Relaxed structures: Nb2WVO8

The amount of F in Nb2WVO8 was varied, by putting it in place of one O atom (next to 1 Nb and 2 V) in cells of 24 and 12 atoms. In each cell the atoms and the lattice relaxed.

F substituting for O (next to 1 Nb and 2 V) in Nb2WVO8 (P2/m), 6.25% F, spin-polarized, relaxed in LDA (doubtful: the cells may differ in a second way, such as a distortion that only some of them made, so their differences needn't come from the stated change):
24
Lattice="-4.7939 -2.8251 0.0388 4.7939 -2.8251 -0.0388 -0.0776 -2.8251 9.5796" pbc="T T T"
O -0.963 -4.238 0.977
F -0.988 -1.413 0.952
O -3.465 -2.861 1.338
O 1.329 -2.79 1.299
Nb -2.391 -4.238 2.334
Nb 2.227 -4.238 2.387
O -1.392 -5.713 3.395
O -1.392 -2.762 3.395
O -3.744 -4.238 3.777
O 0.886 -4.238 3.816
W -0.054 -5.812 4.811
W -0.054 -2.663 4.811
O -0.989 -4.238 5.727
O 3.671 -4.238 5.864
O 1.345 -5.65 6.166
O 1.345 -2.825 6.166
Nb -2.344 -4.238 7.206
Nb 2.222 -4.238 7.367
O 3.395 -5.681 8.228
O -1.398 -5.619 8.267
O 0.962 -7.063 8.525
O 0.84 -4.238 8.66
V -0.03 -8.259 9.533
V -0.03 -5.866 9.533

F substituting for O (next to 1 Nb and 2 V) in Nb2WVO8 (P2/m), 12.5% F, spin-polarized, relaxed in LDA:
12
Lattice="0 -2.7513 0 -4.8816 0 0.0514 0.1031 0 -9.7178" pbc="T T T"
F -0.886 -1.376 -8.715
O -3.457 0 -8.359
Nb -2.456 -1.376 -7.252
O -1.299 0 -6.25
O -3.786 -1.376 -5.842
W 0.032 0 -4.834
O -0.994 -1.376 -3.795
O -3.447 0 -3.447
Nb -2.406 -1.376 -2.329
O -1.363 0 -1.265
O -3.882 -1.376 -0.99
V -4.779 0 -0.061
